Relaxed structures: FeCo2NiB4

Hydrostatic pressure was applied to FeCo2NiB4. The atoms and the lattice relaxed at each pressure.

FeCo2NiB4 (Pm), spin-polarized, relaxed in PBE (VASP):
{"group": "Pm", "cell": {"a": 3.933, "b": 3.035, "c": 5.249, "beta": 90.83}, "sites": [["B", "1a", 0.1217, 0, 0.031], ["B", "1a", 0.3757, 0, 0.5338], ["B", "1b", 0.6222, 0.5, 0.4739], ["B", "1b", 0.8821, 0.5, 0.9631], ["Co", "1a", 0.8747, 0, 0.6768], ["Co", "1b", 0.3746, 0.5, 0.8223], ["Fe", "1b", 0.1266, 0.5, 0.3229], ["Ni", "1a", 0.6223, 0, 0.1762]]}

FeCo2NiB4 (Pm), spin-polarized, relaxed in r2SCAN (VASP):
{"group": "Pm", "cell": {"a": 3.912, "b": 2.996, "c": 5.289, "beta": 90.02}, "sites": [["B", "1a", 0.12, 0, 0.9712], ["B", "1a", 0.3794, 0, 0.461], ["B", "1b", 0.6232, 0.5, 0.526], ["B", "1b", 0.8771, 0.5, 0.0408], ["Co", "1a", 0.8767, 0, 0.3226], ["Co", "1b", 0.3757, 0.5, 0.1765], ["Fe", "1b", 0.1269, 0.5, 0.6792], ["Ni", "1a", 0.621, 0, 0.8227]]}

FeCo2NiB4 (Pm), at 4 GPa, spin-polarized, relaxed in PBE (VASP):
{"group": "Pm", "cell": {"a": 3.918, "b": 3.039, "c": 5.185, "beta": 90.95}, "sites": [["B", "1a", 0.1224, 0, 0.0322], ["B", "1a", 0.3744, 0, 0.5327], ["B", "1b", 0.623, 0.5, 0.4735], ["B", "1b", 0.8817, 0.5, 0.9637], ["Co", "1a", 0.874, 0, 0.676], ["Co", "1b", 0.3734, 0.5, 0.8223], ["Fe", "1b", 0.1278, 0.5, 0.3236], ["Ni", "1a", 0.6233, 0, 0.1759]]}

FeCo2NiB4 (Pm), at 8 GPa, spin-polarized, relaxed in PBE (VASP):
{"group": "Pm", "cell": {"a": 3.904, "b": 3.028, "c": 5.158, "beta": 90.93}, "sites": [["B", "1a", 0.1228, 0, 0.0324], ["B", "1a", 0.3741, 0, 0.5328], ["B", "1b", 0.6234, 0.5, 0.4733], ["B", "1b", 0.8811, 0.5, 0.9636], ["Co", "1a", 0.874, 0, 0.6759], ["Co", "1b", 0.3732, 0.5, 0.8225], ["Fe", "1b", 0.1279, 0.5, 0.3237], ["Ni", "1a", 0.6235, 0, 0.1758]]}

FeCo2NiB4 (Pm), at 16 GPa, spin-polarized, relaxed in PBE (VASP):
{"group": "Pm", "cell": {"a": 3.879, "b": 3.008, "c": 5.107, "beta": 90.89}, "sites": [["B", "1a", 0.1235, 0, 0.0327], ["B", "1a", 0.3736, 0, 0.5332], ["B", "1b", 0.6242, 0.5, 0.4728], ["B", "1b", 0.88, 0.5, 0.9634], ["Co", "1a", 0.8738, 0, 0.6757], ["Co", "1b", 0.3729, 0.5, 0.8229], ["Fe", "1b", 0.1281, 0.5, 0.3238], ["Ni", "1a", 0.6238, 0, 0.1756]]}

FeCo2NiB4 (Pm), at 16 GPa, spin-polarized, relaxed in r2SCAN (VASP):
{"group": "Pm", "cell": {"a": 3.855, "b": 2.959, "c": 5.16, "beta": 90.22}, "sites": [["B", "1a", 0.1229, 0, 0.0306], ["B", "1a", 0.3762, 0, 0.5375], ["B", "1b", 0.6249, 0.5, 0.4725], ["B", "1b", 0.8762, 0.5, 0.9604], ["Co", "1a", 0.8755, 0, 0.6767], ["Co", "1b", 0.3747, 0.5, 0.8238], ["Fe", "1b", 0.1272, 0.5, 0.3221], ["Ni", "1a", 0.6224, 0, 0.1764]]}
